Relaxed structures: ScZr2P

In ScZr2P, one P atom in 6 was replaced by B, Se or Sb. All runs used one cell of 24 atoms, in which the atoms and the lattice relaxed.

ScZr2P (Cmcm), relaxed in HSE06:
{"group": "Cmcm", "cell": {"a": 3.543, "b": 10.655, "c": 8.465}, "sites": [["P", "4c", 0, 0.2361, 0.75], ["Sc", "4c", 0, 0.0703, 0.25], ["Zr", "8f", 0, 0.3607, 0.047]]}

B substituting for P in ScZr2P (Cmcm), 1 in 6, relaxed in r2SCAN:
{"group": "Amm2", "cell": {"a": 8.359, "b": 10.707, "c": 10.674}, "sites": [["B", "2b", 0.5, 0, 0.5732], ["P", "2a", 0, 0, 0.0978], ["P", "4d", 0, 0.1663, 0.5984], ["P", "4e", 0.5, 0.1675, 0.0674], ["Sc", "2a", 0, 0, 0.4022], ["Sc", "2b", 0.5, 0, 0.2587], ["Sc", "4d", 0, 0.17, 0.904], ["Sc", "4e", 0.5, 0.1603, 0.7567], ["Zr", "4c", 0.2059, 0, 0.6956], ["Zr", "4c", 0.2955, 0, 0.9715], ["Zr", "8f", 0.204, 0.167, 0.1947], ["Zr", "8f", 0.3046, 0.1571, 0.4756]]}

B substituting for P in ScZr2P (Cmcm), 1 in 6, relaxed in PBEsol:
{"group": "Amm2", "cell": {"a": 8.258, "b": 10.625, "c": 10.487}, "sites": [["B", "2b", 0.5, 0, 0.5746], ["P", "2a", 0, 0, 0.0982], ["P", "4d", 0, 0.1659, 0.5991], ["P", "4e", 0.5, 0.1681, 0.0661], ["Sc", "2a", 0, 0, 0.3999], ["Sc", "2b", 0.5, 0, 0.259], ["Sc", "4d", 0, 0.1701, 0.9024], ["Sc", "4e", 0.5, 0.1623, 0.76], ["Zr", "4c", 0.2081, 0, 0.6958], ["Zr", "4c", 0.2946, 0, 0.9709], ["Zr", "8f", 0.2049, 0.1671, 0.1951], ["Zr", "8f", 0.3035, 0.1564, 0.4749]]}

B substituting for P in ScZr2P (Cmcm), 1 in 6, relaxed in HSE06:
{"group": "Amm2", "cell": {"a": 8.3, "b": 10.663, "c": 10.765}, "sites": [["B", "2b", 0.5, 0, 0.5749], ["P", "2a", 0, 0, 0.0945], ["P", "4d", 0, 0.1663, 0.595], ["P", "4e", 0.5, 0.167, 0.0711], ["Sc", "2a", 0, 0, 0.4046], ["Sc", "2b", 0.5, 0, 0.2581], ["Sc", "4d", 0, 0.1688, 0.9057], ["Sc", "4e", 0.5, 0.1589, 0.7536], ["Zr", "4c", 0.2024, 0, 0.6953], ["Zr", "4c", 0.298, 0, 0.9724], ["Zr", "8f", 0.201, 0.1672, 0.1937], ["Zr", "8f", 0.3069, 0.1577, 0.4768]]}

Se substituting for P in ScZr2P (Cmcm), 1 in 6, relaxed in r2SCAN:
{"group": "Amm2", "cell": {"a": 8.58, "b": 10.687, "c": 10.595}, "sites": [["P", "2a", 0, 0, 0.1013], ["P", "4d", 0, 0.1671, 0.5992], ["P", "4e", 0.5, 0.1675, 0.0658], ["Sc", "2a", 0, 0, 0.4019], ["Sc", "2b", 0.5, 0, 0.2625], ["Sc", "4d", 0, 0.1634, 0.9016], ["Sc", "4e", 0.5, 0.1699, 0.7692], ["Se", "2b", 0.5, 0, 0.5667], ["Zr", "4c", 0.201, 0, 0.6952], ["Zr", "4c", 0.2958, 0, 0.9723], ["Zr", "8f", 0.2048, 0.1673, 0.1946], ["Zr", "8f", 0.2909, 0.1699, 0.4707]]}

Se substituting for P in ScZr2P (Cmcm), 1 in 6, relaxed in PBEsol:
{"group": "Amm2", "cell": {"a": 8.425, "b": 10.709, "c": 10.354}, "sites": [["P", "2a", 0, 0, 0.1023], ["P", "4d", 0, 0.1672, 0.6004], ["P", "4e", 0.5, 0.1673, 0.0648], ["Sc", "2a", 0, 0, 0.3998], ["Sc", "2b", 0.5, 0, 0.2642], ["Sc", "4d", 0, 0.1642, 0.8995], ["Sc", "4e", 0.5, 0.1693, 0.7712], ["Se", "2b", 0.5, 0, 0.5652], ["Zr", "4c", 0.202, 0, 0.6953], ["Zr", "4c", 0.2947, 0, 0.9723], ["Zr", "8f", 0.2058, 0.1673, 0.1947], ["Zr", "8f", 0.2902, 0.1697, 0.4707]]}

Se substituting for P in ScZr2P (Cmcm), 1 in 6, relaxed in HSE06:
{"group": "Amm2", "cell": {"a": 8.536, "b": 10.611, "c": 10.668}, "sites": [["P", "2a", 0, 0, 0.0988], ["P", "4d", 0, 0.1669, 0.597], ["P", "4e", 0.5, 0.1679, 0.0681], ["Sc", "2a", 0, 0, 0.4041], ["Sc", "2b", 0.5, 0, 0.2624], ["Sc", "4d", 0, 0.1599, 0.9022], ["Sc", "4e", 0.5, 0.1734, 0.7679], ["Se", "2b", 0.5, 0, 0.5683], ["Zr", "4c", 0.2003, 0, 0.6946], ["Zr", "4c", 0.2977, 0, 0.9731], ["Zr", "8f", 0.2032, 0.1671, 0.1941], ["Zr", "8f", 0.2921, 0.1699, 0.4711]]}

Sb substituting for P in ScZr2P (Cmcm), 1 in 6, relaxed in r2SCAN:
{"group": "Amm2", "cell": {"a": 8.61, "b": 10.806, "c": 10.658}, "sites": [["P", "2a", 0, 0, 0.1035], ["P", "4d", 0, 0.1672, 0.5985], ["P", "4e", 0.5, 0.167, 0.0667], ["Sb", "2b", 0.5, 0, 0.5629], ["Sc", "2a", 0, 0, 0.4019], ["Sc", "2b", 0.5, 0, 0.265], ["Sc", "4d", 0, 0.1579, 0.9029], ["Sc", "4e", 0.5, 0.1746, 0.7702], ["Zr", "4c", 0.1974, 0, 0.6964], ["Zr", "4c", 0.2971, 0, 0.9745], ["Zr", "8f", 0.2037, 0.167, 0.1937], ["Zr", "8f", 0.2848, 0.1768, 0.4685]]}

Sb substituting for P in ScZr2P (Cmcm), 1 in 6, relaxed in PBEsol:
{"group": "Amm2", "cell": {"a": 8.496, "b": 10.753, "c": 10.449}, "sites": [["P", "2a", 0, 0, 0.1044], ["P", "4d", 0, 0.1672, 0.5992], ["P", "4e", 0.5, 0.1675, 0.0658], ["Sb", "2b", 0.5, 0, 0.5622], ["Sc", "2a", 0, 0, 0.3994], ["Sc", "2b", 0.5, 0, 0.2644], ["Sc", "4d", 0, 0.1596, 0.9014], ["Sc", "4e", 0.5, 0.1725, 0.7729], ["Zr", "4c", 0.1974, 0, 0.697], ["Zr", "4c", 0.2962, 0, 0.9746], ["Zr", "8f", 0.2047, 0.1675, 0.1938], ["Zr", "8f", 0.2836, 0.1765, 0.4681]]}

Sb substituting for P in ScZr2P (Cmcm), 1 in 6, relaxed in HSE06:
{"group": "Amm2", "cell": {"a": 8.547, "b": 10.742, "c": 10.758}, "sites": [["P", "2a", 0, 0, 0.0994], ["P", "4d", 0, 0.1674, 0.5975], ["P", "4e", 0.5, 0.1671, 0.0694], ["Sb", "2b", 0.5, 0, 0.5648], ["Sc", "2a", 0, 0, 0.4067], ["Sc", "2b", 0.5, 0, 0.2668], ["Sc", "4d", 0, 0.1542, 0.9025], ["Sc", "4e", 0.5, 0.1798, 0.7679], ["Zr", "4c", 0.1968, 0, 0.6954], ["Zr", "4c", 0.299, 0, 0.9746], ["Zr", "8f", 0.2018, 0.1658, 0.1931], ["Zr", "8f", 0.2859, 0.177, 0.4689]]}
